Relaxed structures: K2ReCl3Br3

In K2ReCl3Br3, every Re atom was replaced by Nb, Mo or Ru. Each began in the structure of K2ReCl3Br3, and the atoms and the lattice relaxed within its symmetry.

K2ReCl3Br3 (R3m), spin-polarized, unstable to distortion according to a learned potential, relaxed in PBE (VASP):
{"group": "R3m", "cell": {"a": 7.377, "c": 17.869}, "sites": [["Br", "9b", 0.0111, 0.5056, 0.7462], ["Cl", "9b", 0.1811, 0.3621, 0.5877], ["K", "3a", 0, 0, 0.2493], ["K", "3a", 0, 0, 0.7519], ["Re", "3a", 0, 0, 0.9973]]}
